Be2Zn2Se3S (Cm)

This crystal was modelled from BeZnSe2 (Cm) by replacing 25% of the Se by S in an ordered pattern.

How was it computed?
The geometry is from r2SCAN (our DFT code, 500 eV cutoff) under symmetry constraints. Single-point runs followed with the hybrid HSE06 (VASP). Values from PBEsol (our DFT code) follow a separate relaxation.

Computing times, on virtual CPUs of a shared AMD EPYC server
Method | k-points | One run
r2SCAN (our DFT code) | 7×7×4 | 81 s on 1 CPU
PBEsol (our DFT code) | 7×7×4 | 57 s on 1 CPU
r2SCAN+D3(BJ)-ATM (our DFT code) | 7×7×4 | 40 s on 1 CPU
HSE06 (VASP) | 4×4×2 | not given
DD-RSH-CAM (VASP) | 4×4×2 | not given
HSE06+BSE (VASP) | 7×7×4 | not given
One run is the wall time to compute the 8-atom cell from scratch, at fixed geometry with those k-points, plus any analysis of its bands, orbitals and charges, which differs between methods. One run of DD-RSH-CAM (VASP) leaves out the run for its permittivity. The time of a method with +BSE in its name includes its semilocal bands and screening, but not the run whose gap it borrows.

Where are the atoms?
The crystal is monoclinic (Cm). Its primitive cell in extended XYZ format, in Å:
8
Lattice="6.2652 -1.878 -0.0095 6.2652 1.878 -0.0095 -1.1056 0 6.4774" pbc="T T T"
Be 5.803 0 3.33
Be 2.35 0 4.94
Zn 11.34 0 6.442
Zn 9.211 0 1.634
S 9.057 0 5.97
Se 6.791 0 1.353
Se 3.586 0 3.047
Se 0.159 0 4.432

Zn has 1 S at 2.33 to 2.34 and 3 Se at 2.41 to 2.44 Å.

What does the calculation predict?
Property | Method and value
Band gap (eV) | r2SCAN gives 3.01, HSE06 gives 3.50, PBEsol gives 2.42
Volume per atom (Å³) | r2SCAN gives 19.05, PBEsol gives 18.69
Mean static permittivity | r2SCAN gives 8.5, PBEsol gives 9.0
Bulk modulus (GPa) | PBEsol gives 75
Harmonic-mean hole mass (m_e) | r2SCAN gives 0.40, PBEsol gives 0.36
Mean electronic permittivity | r2SCAN gives 5.80, PBEsol gives 6.49

In r2SCAN the valence edge is mainly Se p; the conduction edge is mainly Be p and Zn p. Excitons were added by the Bethe-Salpeter equation (HSE06+BSE, in VASP), on r2SCAN bands moved rigidly to the gap of HSE06. The equation's k-mesh and limited bands can put its refractive index 5% off, or 10% near the absorption edge. HSE06's gap is often 1 to 3 eV too narrow in a wide-gap crystal, and about 1 eV in a thin film, which puts the excitons too low by as much, and an index up to 15% too high. In HSE06+BSE, the mean refractive index at 589 nm is 2.69.

What is known of its stability?
At 0 K, r2SCAN finds no imaginary vibration at the zone centre. Its r2SCAN energy of mixing from BeZnSe2 and BeZnS2 in the Cm structure is +14 meV/atom.